Relaxed structures: Ti2AlO4

In Ti2AlO4 at 9 GPa, every O atom was replaced by C, N, S or Se. Each began in the structure of Ti2AlO4, and the atoms and the lattice relaxed at 9 GPa within its symmetry.

Ti2AlC4 (Fd-3m), at 9 GPa, relaxed in PBEsol (VASP):
{"group": "Fd-3m", "origin": 2, "cell": {"a": 8.549}, "sites": [["Al", "8b", 0.125, 0.125, 0.625], ["C", "32e", 0.008, 0.008, 0.242], ["Ti", "16c", 0, 0, 0]]}

Ti2AlN4 (Fd-3m), at 9 GPa, relaxed in PBEsol (VASP):
{"group": "Fd-3m", "origin": 2, "cell": {"a": 8.258}, "sites": [["Al", "8b", 0.125, 0.125, 0.625], ["N", "32e", 0.0058, 0.0058, 0.2442], ["Ti", "16c", 0, 0, 0]]}

Ti2AlS4 (Fd-3m), at 9 GPa, relaxed in PBEsol (VASP):
{"group": "Fd-3m", "origin": 2, "cell": {"a": 9.757}, "sites": [["Al", "8b", 0.125, 0.125, 0.625], ["S", "32e", 0.0041, 0.0041, 0.2459], ["Ti", "16c", 0, 0, 0]]}

Ti2AlSe4 (Fd-3m), at 9 GPa, spin-polarized, relaxed in PBEsol (VASP):
{"group": "Fd-3m", "origin": 2, "cell": {"a": 10.247}, "sites": [["Al", "8b", 0.125, 0.125, 0.625], ["Se", "32e", 0.0046, 0.0046, 0.2454], ["Ti", "16c", 0, 0, 0]]}
